Relaxed structures: Al5P2As3

Films of Al5P2As3 with (100) faces were cut to different thicknesses. Each has the bulk's composition, and bare surfaces. Indices refer to the conventional cell of the ordered crystal (I-4m2). On the cubic axes of the simpler crystal in which P and As aren't told apart, (100) is of the type {110}. The in-plane lattice was held at the bulk's, and all atoms relaxed.

The (100) surface of Al5P2As3 (I-4m2), 4.0 Å film, relaxed in r2SCAN (VASP):
20
Lattice="27.9513 0 0 0 3.9557 0 0 0 14.9802" pbc="T T F"
As 4.24 0 6.027
As 20.638 0 6.046
As 9.231 0 6.187
P 15.388 0 6.638
P 26.219 0 6.843
Al 3.229 1.978 6.967
Al 19.796 1.978 7.165
Al 8.395 1.978 7.292
Al 14.344 1.978 7.257
Al 11.288 0 7.39
Al 25.264 1.978 7.59
Al 0.368 0 7.724
Al 22.371 0 7.688
Al 5.82 0 7.815
Al 17.205 0 8.013
P 12.243 1.978 8.137
P 1.412 1.978 8.342
As 23.207 1.978 8.793
As 6.662 1.978 8.934
As 18.216 1.978 8.953

The (100) surface of Al5P2As3 (I-4m2), 4.0 Å film, relaxed in PBEsol (VASP):
20
Lattice="27.953 0 0 0 3.9584 0 0 0 14.9802" pbc="T T F"
As 4.251 0 5.996
As 20.588 0 5.988
As 9.184 0 6.215
P 15.41 0 6.602
P 26.225 0 6.842
Al 3.27 1.979 7.002
Al 19.818 1.979 7.189
Al 14.366 1.979 7.257
Al 11.284 0 7.378
Al 8.381 1.979 7.372
Al 22.358 0 7.608
Al 25.26 1.979 7.602
Al 0.39 0 7.724
Al 5.841 0 7.792
Al 17.246 0 7.979
P 12.249 1.979 8.139
P 1.434 1.979 8.378
As 23.16 1.979 8.766
As 6.611 1.979 8.993
As 18.228 1.979 8.984

The (100) surface of Al5P2As3 (I-4m2), 5.9 Å film, relaxed in r2SCAN (VASP):
30
Lattice="27.9513 0 0 0 3.9557 0 0 0 16.9605" pbc="T T F"
As 4.143 0 6.262
As 9.862 0 6.261
As 20.986 0 6.26
P 15.275 0 6.383
P 26.611 0 6.381
Al 2.923 1.978 6.882
Al 8.633 1.978 6.861
Al 14.153 1.978 6.897
Al 19.754 1.978 6.858
Al 25.479 1.978 6.872
Al 5.304 0 8.48
Al 11.024 0 8.48
Al 16.435 0 8.48
Al 22.142 0 8.48
Al 27.767 0 8.48
P 1.189 1.978 8.48
As 6.793 1.978 8.48
P 12.401 1.978 8.48
As 17.919 1.978 8.48
As 23.627 1.978 8.48
Al 2.923 1.978 10.079
Al 8.633 1.978 10.099
Al 14.153 1.978 10.064
Al 19.754 1.978 10.103
Al 25.479 1.978 10.089
P 15.275 0 10.578
P 26.611 0 10.58
As 4.143 0 10.698
As 9.862 0 10.699
As 20.986 0 10.7

The (100) surface of Al5P2As3 (I-4m2), 5.9 Å film, relaxed in PBEsol (VASP):
30
Lattice="27.953 0 0 0 3.9584 0 0 0 16.9605" pbc="T T F"
As 4.157 0 6.243
As 9.882 0 6.242
As 20.997 0 6.242
P 15.282 0 6.36
P 26.631 0 6.362
Al 2.932 1.979 6.9
Al 8.647 1.979 6.882
Al 14.154 1.979 6.913
Al 19.759 1.979 6.88
Al 25.493 1.979 6.893
Al 5.279 0 8.48
Al 11.003 0 8.48
Al 16.4 0 8.48
Al 22.116 0 8.48
Al 27.75 0 8.48
P 1.174 1.979 8.48
As 6.779 1.979 8.48
P 12.383 1.979 8.48
As 17.895 1.979 8.48
As 23.613 1.979 8.48
Al 14.154 1.979 10.048
Al 2.932 1.979 10.06
Al 8.647 1.979 10.078
Al 19.759 1.979 10.081
Al 25.493 1.979 10.068
P 15.282 0 10.6
P 26.631 0 10.599
As 4.157 0 10.718
As 9.882 0 10.718
As 20.997 0 10.718

The (100) surface of Al5P2As3 (I-4m2), 7.9 Å film, relaxed in r2SCAN (VASP):
40
Lattice="27.9513 0 0 0 3.9557 0 0 0 18.9407" pbc="T T F"
As 20.981 0 6.177
As 4.129 0 6.282
As 9.874 0 6.28
P 15.253 0 6.36
P 26.654 0 6.379
Al 19.815 1.978 6.902
Al 25.557 1.978 6.947
Al 2.981 1.978 7.039
Al 8.706 1.978 7.001
Al 14.195 1.978 7
Al 16.533 0 8.331
Al 22.229 0 8.293
Al 5.405 0 8.379
Al 11.116 0 8.401
Al 27.841 0 8.409
As 17.985 1.978 8.478
As 23.679 1.978 8.462
P 1.235 1.978 8.583
As 6.859 1.978 8.56
P 12.463 1.978 8.556
P 15.211 0 10.357
As 20.834 0 10.38
P 26.439 0 10.385
As 4.009 0 10.463
As 9.703 0 10.478
Al 13.866 1.978 10.532
Al 25.091 1.978 10.539
Al 2.557 1.978 10.61
Al 8.253 1.978 10.647
Al 19.381 1.978 10.562
Al 0.219 0 11.941
Al 16.957 0 11.902
Al 22.682 0 11.94
Al 5.84 0 12.039
Al 11.581 0 11.994
P 1.277 1.978 12.58
P 12.678 1.978 12.561
As 18.105 1.978 12.659
As 23.85 1.978 12.66
As 7.006 1.978 12.763

The (100) surface of Al5P2As3 (I-4m2), 7.9 Å film, relaxed in PBEsol (VASP):
40
Lattice="27.953 0 0 0 3.9584 0 0 0 18.9407" pbc="T T F"
As 4.128 0 6.249
As 20.988 0 6.161
As 9.891 0 6.256
P 15.264 0 6.341
P 26.661 0 6.358
Al 19.833 1.979 6.946
Al 8.732 1.979 7.037
Al 14.214 1.979 7.034
Al 25.572 1.979 6.983
Al 2.994 1.979 7.069
Al 16.519 0 8.331
Al 22.214 0 8.292
Al 5.39 0 8.358
Al 11.111 0 8.392
Al 27.831 0 8.401
As 17.973 1.979 8.501
As 23.668 1.979 8.481
P 1.22 1.979 8.59
As 6.846 1.979 8.564
P 12.456 1.979 8.569
As 3.997 0 10.439
P 15.197 0 10.351
As 20.823 0 10.377
P 26.432 0 10.372
As 9.691 0 10.46
Al 13.855 1.979 10.54
Al 25.088 1.979 10.548
Al 2.542 1.979 10.609
Al 8.237 1.979 10.648
Al 19.367 1.979 10.583
Al 0.237 0 11.907
Al 16.971 0 11.872
Al 22.709 0 11.904
Al 5.857 0 11.994
Al 11.595 0 11.957
P 1.287 1.979 12.6
P 12.685 1.979 12.583
As 18.105 1.979 12.692
As 23.868 1.979 12.685
As 7.012 1.979 12.78
